Relaxed structures: MgTiAu4

Films of MgTiAu4 with (110) faces were cut to different thicknesses. Each has the bulk's composition, and bare surfaces. The in-plane lattice was held at the bulk's, and all atoms relaxed.

The (110) surface of MgTiAu4 (P4/mmm), 4.8 Å film, relaxed in r2SCAN:
12
Lattice="8.7991 0 0 0 4.834 0 0 0 15.4001" pbc="T T F"
Au 1.428 0 6.31
Au 7.371 0 6.31
Mg 0 2.417 6.525
Au 2.971 2.417 6.528
Au 5.828 2.417 6.528
Ti 4.4 0 6.624
Ti 4.4 2.417 8.776
Mg 0 0 8.875
Au 2.971 0 8.872
Au 5.828 0 8.872
Au 1.428 2.417 9.09
Au 7.371 2.417 9.09

The (110) surface of MgTiAu4 (P4/mmm), 4.8 Å film, relaxed in PBEsol:
12
Lattice="8.737 0 0 0 4.8003 0 0 0 15.4001" pbc="T T F"
Au 1.425 0 6.36
Au 7.312 0 6.36
Mg 0 2.4 6.491
Ti 4.368 0 6.597
Au 2.96 2.4 6.561
Au 5.777 2.4 6.561
Au 2.96 0 8.839
Au 5.777 0 8.839
Ti 4.368 2.4 8.803
Mg 0 0 8.909
Au 1.425 2.4 9.04
Au 7.312 2.4 9.04

The (110) surface of MgTiAu4 (P4/mmm), 7.2 Å film, relaxed in r2SCAN:
18
Lattice="8.7991 0 0 0 4.834 0 0 0 17.8002" pbc="T T F"
Au 1.446 0 6.405
Au 7.353 0 6.405
Mg 0 2.417 6.376
Ti 4.4 0 6.583
Au 3.001 2.417 6.556
Au 5.798 2.417 6.556
Mg 0 0 8.9
Au 2.986 0 8.9
Au 5.813 0 8.9
Au 1.376 2.417 8.9
Ti 4.4 2.417 8.9
Au 7.423 2.417 8.9
Ti 4.4 0 11.218
Au 3.001 2.417 11.244
Au 5.798 2.417 11.244
Au 1.446 0 11.395
Au 7.353 0 11.395
Mg 0 2.417 11.425

The (110) surface of MgTiAu4 (P4/mmm), 7.2 Å film, relaxed in PBEsol:
18
Lattice="8.737 0 0 0 4.8003 0 0 0 17.8002" pbc="T T F"
Au 1.447 0 6.449
Au 7.29 0 6.449
Mg 0 2.4 6.377
Ti 4.368 0 6.585
Au 2.981 2.4 6.577
Au 5.756 2.4 6.577
Mg 0 0 8.9
Au 2.967 0 8.9
Au 5.77 0 8.9
Au 1.377 2.4 8.9
Ti 4.368 2.4 8.9
Au 7.36 2.4 8.9
Ti 4.368 0 11.215
Au 2.981 2.4 11.223
Au 5.756 2.4 11.223
Au 1.447 0 11.351
Au 7.29 0 11.351
Mg 0 2.4 11.423
